Relaxed structures: RbAg2RhF6

Biaxial strain was applied to RbAg2RhF6 in the (11-20) plane. Positive strain is tensile. Indices refer to the conventional cell of the ordered crystal (R-3). The atoms and the rest of the lattice relaxed, so that the only stress is the imposed one.

RbAg2RhF6 (R-3), relaxed in PBEsol (our DFT code):
{"group": "R-3", "cell": {"a": 6.228, "c": 14.652}, "sites": [["Ag", "6c", 0, 0, 0.2778], ["F", "18f", 0.0181, 0.2659, 0.4203], ["Rb", "3a", 0, 0, 0], ["Rh", "3b", 0, 0, 0.5]]}

RbAg2RhF6 (R-3), relaxed in r2SCAN+D3(BJ)-ATM+SOC (our DFT code):
{"group": "R-3", "cell": {"a": 6.267, "c": 14.34}, "sites": [["Ag", "6c", 0, 0, 0.2724], ["F", "18f", 0.0153, 0.2659, 0.42], ["Rb", "3a", 0, 0, 0], ["Rh", "3b", 0, 0, 0.5]]}

RbAg2RhF6 (R-3), relaxed in WC (SIESTA):
{"group": "R-3", "cell": {"a": 6.239, "c": 14.657}, "sites": [["Ag", "6c", 0, 0, 0.2789], ["F", "18f", 0.0142, 0.2645, 0.42], ["Rb", "3a", 0, 0, 0], ["Rh", "3b", 0, 0, 0.5]]}

RbAg2RhF6 (R-3), -0.8% biaxial strain in the (11-20) plane, relaxed in r2SCAN (our DFT code):
{"group": "P-1", "cell": {"a": 5.996, "b": 6.011, "c": 6.037, "alpha": 63.39, "beta": 62.63, "gamma": 62.72}, "sites": [["Ag", "2i", 0.2759, 0.2713, 0.2733], ["F", "2i", 0.1538, 0.4347, 0.6716], ["F", "2i", 0.3281, 0.8475, 0.5625], ["F", "2i", 0.4359, 0.6655, 0.1575], ["Rb", "1a", 0, 0, 0], ["Rh", "1h", 0.5, 0.5, 0.5]]}

RbAg2RhF6 (R-3), -0.8% biaxial strain in the (11-20) plane, relaxed in PBEsol (our DFT code):
{"group": "P-1", "cell": {"a": 6.016, "b": 6.031, "c": 6.055, "alpha": 62.63, "beta": 61.87, "gamma": 61.97}, "sites": [["Ag", "2i", 0.2789, 0.2743, 0.2763], ["F", "2i", 0.153, 0.4367, 0.6716], ["F", "2i", 0.3292, 0.8481, 0.5607], ["F", "2i", 0.4373, 0.6648, 0.157], ["Rb", "1a", 0, 0, 0], ["Rh", "1h", 0.5, 0.5, 0.5]]}

RbAg2RhF6 (R-3), -0.8% biaxial strain in the (11-20) plane, relaxed in r2SCAN+D3(BJ)-ATM+SOC (our DFT code):
{"group": "P-1", "cell": {"a": 5.947, "b": 5.96, "c": 5.99, "alpha": 63.89, "beta": 63.12, "gamma": 63.2}, "sites": [["Ag", "2i", 0.2735, 0.2689, 0.2707], ["F", "2i", 0.1529, 0.4333, 0.6733], ["F", "2i", 0.3261, 0.8486, 0.5636], ["F", "2i", 0.4346, 0.6671, 0.1568], ["Rb", "1a", 0, 0, 0], ["Rh", "1h", 0.5, 0.5, 0.5]]}

RbAg2RhF6 (R-3), -0.8% biaxial strain in the (11-20) plane, relaxed in WC (SIESTA):
{"group": "P-1", "cell": {"a": 6.023, "b": 6.041, "c": 6.057, "alpha": 62.67, "beta": 61.93, "gamma": 62.02}, "sites": [["Ag", "2i", 0.2792, 0.2758, 0.278], ["F", "2i", 0.1542, 0.4322, 0.6735], ["F", "2i", 0.3267, 0.8474, 0.564], ["F", "2i", 0.4333, 0.6655, 0.1578], ["Rb", "1a", 0, 0, 0], ["Rh", "1h", 0.5, 0.5, 0.5]]}

RbAg2RhF6 (R-3), +0.8% biaxial strain in the (11-20) plane, relaxed in r2SCAN (our DFT code):
{"group": "P-1", "cell": {"a": 6.054, "b": 6.078, "c": 6.093, "alpha": 62.35, "beta": 62.46, "gamma": 61.69}, "sites": [["Ag", "2i", 0.2762, 0.2783, 0.2739], ["F", "2i", 0.1523, 0.6725, 0.4377], ["F", "2i", 0.3341, 0.5613, 0.8437], ["F", "2i", 0.4359, 0.1575, 0.6662], ["Rb", "1a", 0, 0, 0], ["Rh", "1h", 0.5, 0.5, 0.5]]}

RbAg2RhF6 (R-3), +0.8% biaxial strain in the (11-20) plane, relaxed in PBEsol (our DFT code):
{"group": "P-1", "cell": {"a": 6.075, "b": 6.098, "c": 6.113, "alpha": 61.59, "beta": 61.71, "gamma": 60.94}, "sites": [["Ag", "2i", 0.2792, 0.2813, 0.277], ["F", "2i", 0.1516, 0.6715, 0.4397], ["F", "2i", 0.3357, 0.5599, 0.844], ["F", "2i", 0.4377, 0.1568, 0.6658], ["Rb", "1a", 0, 0, 0], ["Rh", "1h", 0.5, 0.5, 0.5]]}

RbAg2RhF6 (R-3), +0.8% biaxial strain in the (11-20) plane, relaxed in r2SCAN+D3(BJ)-ATM+SOC (our DFT code):
{"group": "P-1", "cell": {"a": 6.003, "b": 6.028, "c": 6.043, "alpha": 62.84, "beta": 62.94, "gamma": 62.16}, "sites": [["Ag", "2i", 0.2738, 0.2759, 0.2714], ["F", "2i", 0.1514, 0.6745, 0.4363], ["F", "2i", 0.3323, 0.5626, 0.8446], ["F", "2i", 0.4342, 0.1568, 0.6678], ["Rb", "1a", 0, 0, 0], ["Rh", "1h", 0.5, 0.5, 0.5]]}

RbAg2RhF6 (R-3), +0.8% biaxial strain in the (11-20) plane, relaxed in WC (SIESTA):
{"group": "P-1", "cell": {"a": 6.084, "b": 6.101, "c": 6.12, "alpha": 61.65, "beta": 61.75, "gamma": 60.97}, "sites": [["Ag", "2i", 0.2801, 0.2828, 0.279], ["F", "2i", 0.1525, 0.6745, 0.4357], ["F", "2i", 0.3337, 0.5635, 0.8434], ["F", "2i", 0.4331, 0.158, 0.6675], ["Rb", "1a", 0, 0, 0], ["Rh", "1h", 0.5, 0.5, 0.5]]}

RbAg2RhF6 (R-3), +1.6% biaxial strain in the (11-20) plane, relaxed in r2SCAN (our DFT code):
{"group": "P-1", "cell": {"a": 6.063, "b": 6.111, "c": 6.142, "alpha": 62.15, "beta": 62.39, "gamma": 60.83}, "sites": [["Ag", "2i", 0.2774, 0.2818, 0.2732], ["F", "2i", 0.1494, 0.6763, 0.4389], ["F", "2i", 0.3377, 0.5593, 0.8423], ["F", "2i", 0.4352, 0.1599, 0.6638], ["Rb", "1a", 0, 0, 0], ["Rh", "1h", 0.5, 0.5, 0.5]]}

RbAg2RhF6 (R-3), +1.6% biaxial strain in the (11-20) plane, relaxed in PBEsol (our DFT code):
{"group": "P-1", "cell": {"a": 6.086, "b": 6.117, "c": 6.162, "alpha": 90.43, "beta": 118.35, "gamma": 119.68}, "sites": [["Ag", "2i", 0.4349, 0.7153, 0.2764], ["F", "2i", 0.1021, 0.4419, 0.8424], ["F", "2i", 0.1764, 0.3249, 0.4412], ["F", "2i", 0.4038, 0.8409, 0.6638], ["Rb", "1a", 0, 0, 0], ["Rh", "1g", 0, 0.5, 0.5]]}

RbAg2RhF6 (R-3), +1.6% biaxial strain in the (11-20) plane, relaxed in r2SCAN+D3(BJ)-ATM+SOC (our DFT code):
{"group": "P-1", "cell": {"a": 6.011, "b": 6.06, "c": 6.091, "alpha": 62.64, "beta": 62.86, "gamma": 61.28}, "sites": [["Ag", "2i", 0.2751, 0.2794, 0.2705], ["F", "2i", 0.1484, 0.6786, 0.4375], ["F", "2i", 0.3357, 0.5606, 0.8433], ["F", "2i", 0.4331, 0.1594, 0.6653], ["Rb", "1a", 0, 0, 0], ["Rh", "1h", 0.5, 0.5, 0.5]]}

RbAg2RhF6 (R-3), +1.6% biaxial strain in the (11-20) plane, relaxed in WC (SIESTA):
{"group": "P-1", "cell": {"a": 6.095, "b": 6.126, "c": 6.169, "alpha": 90.34, "beta": 118.34, "gamma": 119.75}, "sites": [["Ag", "2i", 0.4329, 0.714, 0.2786], ["F", "2i", 0.1011, 0.4385, 0.8421], ["F", "2i", 0.1723, 0.3219, 0.4369], ["F", "2i", 0.407, 0.8395, 0.6652], ["Rb", "1a", 0, 0, 0], ["Rh", "1g", 0, 0.5, 0.5]]}

RbAg2RhF6 (R-3), +1.6% biaxial strain in the (11-20) plane, other dimensions held, relaxed in r2SCAN (our DFT code):
{"group": "P-1", "cell": {"a": 6.116, "b": 6.116, "c": 6.142, "alpha": 62.41, "beta": 62.41, "gamma": 61.74}, "sites": [["Ag", "2i", 0.278, 0.2803, 0.2767], ["F", "2i", 0.1538, 0.6683, 0.441], ["F", "2i", 0.338, 0.5584, 0.8431], ["F", "2i", 0.4392, 0.1577, 0.6631], ["Rb", "1a", 0, 0, 0], ["Rh", "1h", 0.5, 0.5, 0.5]]}

RbAg2RhF6 (R-3), +1.6% biaxial strain in the (11-20) plane, other dimensions held, relaxed in PBEsol (our DFT code):
{"group": "P-1", "cell": {"a": 6.136, "b": 6.136, "c": 6.162, "alpha": 61.66, "beta": 61.66, "gamma": 60.99}, "sites": [["Ag", "2i", 0.281, 0.2832, 0.2797], ["F", "2i", 0.1532, 0.6667, 0.4431], ["F", "2i", 0.3395, 0.5569, 0.8434], ["F", "2i", 0.4413, 0.1569, 0.6623], ["Rb", "1a", 0, 0, 0], ["Rh", "1h", 0.5, 0.5, 0.5]]}

RbAg2RhF6 (R-3), +1.6% biaxial strain in the (11-20) plane, other dimensions held, relaxed in r2SCAN+D3(BJ)-ATM+SOC (our DFT code):
{"group": "P-1", "cell": {"a": 6.065, "b": 6.065, "c": 6.091, "alpha": 62.9, "beta": 62.9, "gamma": 62.22}, "sites": [["Ag", "2i", 0.2757, 0.2779, 0.2742], ["F", "2i", 0.1529, 0.6705, 0.4395], ["F", "2i", 0.336, 0.5599, 0.844], ["F", "2i", 0.4373, 0.157, 0.665], ["Rb", "1a", 0, 0, 0], ["Rh", "1h", 0.5, 0.5, 0.5]]}

RbAg2RhF6 (R-3), +1.6% biaxial strain in the (11-20) plane, other dimensions held, relaxed in WC (SIESTA):
{"group": "P-1", "cell": {"a": 6.143, "b": 6.143, "c": 6.169, "alpha": 61.71, "beta": 61.71, "gamma": 61.04}, "sites": [["Ag", "2i", 0.2822, 0.2843, 0.2811], ["F", "2i", 0.1541, 0.6695, 0.4389], ["F", "2i", 0.3375, 0.5606, 0.8427], ["F", "2i", 0.4365, 0.1583, 0.6642], ["Rb", "1a", 0, 0, 0], ["Rh", "1h", 0.5, 0.5, 0.5]]}
